Relaxed structures: Pt4S2Se3Te3

In Pt4S2Se3Te3, every Pt atom was replaced by Ti, Sn or Hf. Each began in the structure of Pt4S2Se3Te3, and the atoms and the lattice relaxed within its symmetry.

Pt4S2Se3Te3 (P3m1), relaxed in vdW-DF-cx (SIESTA):
{"group": "P3m1", "cell": {"a": 3.822, "c": 20.17}, "sites": [["Pt", "1b", "1/3", "2/3", 0.2359], ["Pt", "1b", "1/3", "2/3", 0.5262], ["Pt", "1b", "1/3", "2/3", 0.7523], ["Pt", "1b", "1/3", "2/3", 0.9939], ["S", "1a", 0, 0, 0.0491], ["S", "1a", 0, 0, 0.5832], ["Se", "1a", 0, 0, 0.8157], ["Se", "1c", "2/3", "1/3", 0.6887], ["Se", "1c", "2/3", "1/3", 0.9303], ["Te", "1a", 0, 0, 0.3117], ["Te", "1c", "2/3", "1/3", 0.1605], ["Te", "1c", "2/3", "1/3", 0.4524]]}

Ti4S2Se3Te3 (P3m1), relaxed in r2SCAN+D3(BJ) (VASP):
{"group": "P3m1", "cell": {"a": 3.582, "c": 24.955}, "sites": [["S", "1a", 0, 0, 0.0463], ["S", "1a", 0, 0, 0.5734], ["Se", "1a", 0, 0, 0.8127], ["Se", "1c", "2/3", "1/3", 0.6922], ["Se", "1c", "2/3", "1/3", 0.9326], ["Te", "1a", 0, 0, 0.312], ["Te", "1c", "2/3", "1/3", 0.1688], ["Te", "1c", "2/3", "1/3", 0.45], ["Ti", "1b", "1/3", "2/3", 0.2403], ["Ti", "1b", "1/3", "2/3", 0.5248], ["Ti", "1b", "1/3", "2/3", 0.7526], ["Ti", "1b", "1/3", "2/3", 0.9942]]}

Ti4S2Se3Te3 (P3m1), relaxed in PBE+D3(BJ) (GPAW):
{"group": "P3m1", "cell": {"a": 3.52, "c": 24.168}, "sites": [["S", "1a", 0, 0, 0.0503], ["S", "1a", 0, 0, 0.5752], ["Se", "1a", 0, 0, 0.8163], ["Se", "1c", "2/3", "1/3", 0.6889], ["Se", "1c", "2/3", "1/3", 0.93], ["Te", "1a", 0, 0, 0.3164], ["Te", "1c", "2/3", "1/3", 0.166], ["Te", "1c", "2/3", "1/3", 0.445], ["Ti", "1b", "1/3", "2/3", 0.2413], ["Ti", "1b", "1/3", "2/3", 0.5231], ["Ti", "1b", "1/3", "2/3", 0.7526], ["Ti", "1b", "1/3", "2/3", 0.995]]}

Ti4S2Se3Te3 (P3m1), relaxed in vdW-DF-cx (SIESTA):
{"group": "P3m1", "cell": {"a": 3.555, "c": 24.562}, "sites": [["S", "1a", 0, 0, 0.049], ["S", "1a", 0, 0, 0.5747], ["Se", "1a", 0, 0, 0.8152], ["Se", "1c", "2/3", "1/3", 0.6901], ["Se", "1c", "2/3", "1/3", 0.9309], ["Te", "1a", 0, 0, 0.3149], ["Te", "1c", "2/3", "1/3", 0.1664], ["Te", "1c", "2/3", "1/3", 0.4465], ["Ti", "1b", "1/3", "2/3", 0.2407], ["Ti", "1b", "1/3", "2/3", 0.524], ["Ti", "1b", "1/3", "2/3", 0.7528], ["Ti", "1b", "1/3", "2/3", 0.9949]]}

Sn4S2Se3Te3 (P3m1), relaxed in PBE+D3(BJ) (GPAW):
{"group": "P3m1", "cell": {"a": 3.866, "c": 24.328}, "sites": [["S", "1a", 0, 0, 0.0532], ["S", "1a", 0, 0, 0.5769], ["Se", "1a", 0, 0, 0.816], ["Se", "1c", "2/3", "1/3", 0.6859], ["Se", "1c", "2/3", "1/3", 0.9294], ["Sn", "1b", "1/3", "2/3", 0.2447], ["Sn", "1b", "1/3", "2/3", 0.5185], ["Sn", "1b", "1/3", "2/3", 0.7508], ["Sn", "1b", "1/3", "2/3", 0.9939], ["Te", "1a", 0, 0, 0.3238], ["Te", "1c", "2/3", "1/3", 0.1676], ["Te", "1c", "2/3", "1/3", 0.4394]]}

Sn4S2Se3Te3 (P3m1), relaxed in vdW-DF-cx (SIESTA) (doubtful: it relaxed to a cell whose proportions differ from the given one's by over 8%):
{"group": "P3m1", "cell": {"a": 3.937, "c": 23.694}, "sites": [["S", "1a", 0, 0, 0.0558], ["S", "1a", 0, 0, 0.5821], ["Se", "1a", 0, 0, 0.8173], ["Se", "1c", "2/3", "1/3", 0.6827], ["Se", "1c", "2/3", "1/3", 0.9271], ["Sn", "1b", "1/3", "2/3", 0.2427], ["Sn", "1b", "1/3", "2/3", 0.5212], ["Sn", "1b", "1/3", "2/3", 0.75], ["Sn", "1b", "1/3", "2/3", 0.9938], ["Te", "1a", 0, 0, 0.3265], ["Te", "1c", "2/3", "1/3", 0.163], ["Te", "1c", "2/3", "1/3", 0.4379]]}

Hf4S2Se3Te3 (P3m1), relaxed in r2SCAN+D3(BJ) (VASP):
{"group": "P3m1", "cell": {"a": 3.781, "c": 25.467}, "sites": [["Hf", "1b", "1/3", "2/3", 0.2441], ["Hf", "1b", "1/3", "2/3", 0.5205], ["Hf", "1b", "1/3", "2/3", 0.7514], ["Hf", "1b", "1/3", "2/3", 0.9946], ["S", "1a", 0, 0, 0.0473], ["S", "1a", 0, 0, 0.5709], ["Se", "1a", 0, 0, 0.8118], ["Se", "1c", "2/3", "1/3", 0.6909], ["Se", "1c", "2/3", "1/3", 0.9335], ["Te", "1a", 0, 0, 0.3159], ["Te", "1c", "2/3", "1/3", 0.1723], ["Te", "1c", "2/3", "1/3", 0.4469]]}

Hf4S2Se3Te3 (P3m1), relaxed in PBE+D3(BJ) (GPAW):
{"group": "P3m1", "cell": {"a": 3.739, "c": 24.934}, "sites": [["Hf", "1b", "1/3", "2/3", 0.2449], ["Hf", "1b", "1/3", "2/3", 0.5189], ["Hf", "1b", "1/3", "2/3", 0.7513], ["Hf", "1b", "1/3", "2/3", 0.9957], ["S", "1a", 0, 0, 0.0511], ["S", "1a", 0, 0, 0.5719], ["Se", "1a", 0, 0, 0.8146], ["Se", "1c", "2/3", "1/3", 0.6879], ["Se", "1c", "2/3", "1/3", 0.9316], ["Te", "1a", 0, 0, 0.3196], ["Te", "1c", "2/3", "1/3", 0.1702], ["Te", "1c", "2/3", "1/3", 0.4422]]}

Hf4S2Se3Te3 (P3m1), relaxed in vdW-DF-cx (SIESTA):
{"group": "P3m1", "cell": {"a": 3.745, "c": 24.963}, "sites": [["Hf", "1b", "1/3", "2/3", 0.244], ["Hf", "1b", "1/3", "2/3", 0.5204], ["Hf", "1b", "1/3", "2/3", 0.7516], ["Hf", "1b", "1/3", "2/3", 0.9951], ["S", "1a", 0, 0, 0.0502], ["S", "1a", 0, 0, 0.5728], ["Se", "1a", 0, 0, 0.8143], ["Se", "1c", "2/3", "1/3", 0.6886], ["Se", "1c", "2/3", "1/3", 0.9315], ["Te", "1a", 0, 0, 0.3185], ["Te", "1c", "2/3", "1/3", 0.1693], ["Te", "1c", "2/3", "1/3", 0.4437]]}

Sn4S2Se3Te3 (P3m1), held on the lattice of Pt4S2Se3Te3, relaxed in r2SCAN+D3(BJ) (VASP):
{"group": "P3m1", "cell": {"a": 3.805, "c": 20.77}, "sites": [["S", "1a", 0, 0, 0.0575], ["S", "1a", 0, 0, 0.5891], ["Se", "1a", 0, 0, 0.8225], ["Se", "1c", "2/3", "1/3", 0.6792], ["Se", "1c", "2/3", "1/3", 0.9205], ["Sn", "1b", "1/3", "2/3", 0.2409], ["Sn", "1b", "1/3", "2/3", 0.5247], ["Sn", "1b", "1/3", "2/3", 0.7508], ["Sn", "1b", "1/3", "2/3", 0.9914], ["Te", "1a", 0, 0, 0.3286], ["Te", "1c", "2/3", "1/3", 0.1566], ["Te", "1c", "2/3", "1/3", 0.4382]]}

Sn4S2Se3Te3 (P3m1), held on the lattice of Pt4S2Se3Te3, relaxed in PBE+D3(BJ) (GPAW) (doubtful: it relaxed to a cell whose proportions differ from the given one's by over 8%):
{"group": "P3m1", "cell": {"a": 3.838, "c": 19.277}, "sites": [["S", "1a", 0, 0, 0.0609], ["S", "1a", 0, 0, 0.5949], ["Se", "1a", 0, 0, 0.8262], ["Se", "1c", "2/3", "1/3", 0.6756], ["Se", "1c", "2/3", "1/3", 0.9163], ["Sn", "1b", "1/3", "2/3", 0.2386], ["Sn", "1b", "1/3", "2/3", 0.5281], ["Sn", "1b", "1/3", "2/3", 0.7509], ["Sn", "1b", "1/3", "2/3", 0.991], ["Te", "1a", 0, 0, 0.3302], ["Te", "1c", "2/3", "1/3", 0.15], ["Te", "1c", "2/3", "1/3", 0.4372]]}

Sn4S2Se3Te3 (P3m1), held on the lattice of Pt4S2Se3Te3, relaxed in vdW-DF-cx (SIESTA):
{"group": "P3m1", "cell": {"a": 3.822, "c": 20.175}, "sites": [["S", "1a", 0, 0, 0.0604], ["S", "1a", 0, 0, 0.5937], ["Se", "1a", 0, 0, 0.8249], ["Se", "1c", "2/3", "1/3", 0.676], ["Se", "1c", "2/3", "1/3", 0.9172], ["Sn", "1b", "1/3", "2/3", 0.2394], ["Sn", "1b", "1/3", "2/3", 0.527], ["Sn", "1b", "1/3", "2/3", 0.7506], ["Sn", "1b", "1/3", "2/3", 0.9911], ["Te", "1a", 0, 0, 0.33], ["Te", "1c", "2/3", "1/3", 0.1523], ["Te", "1c", "2/3", "1/3", 0.4373]]}
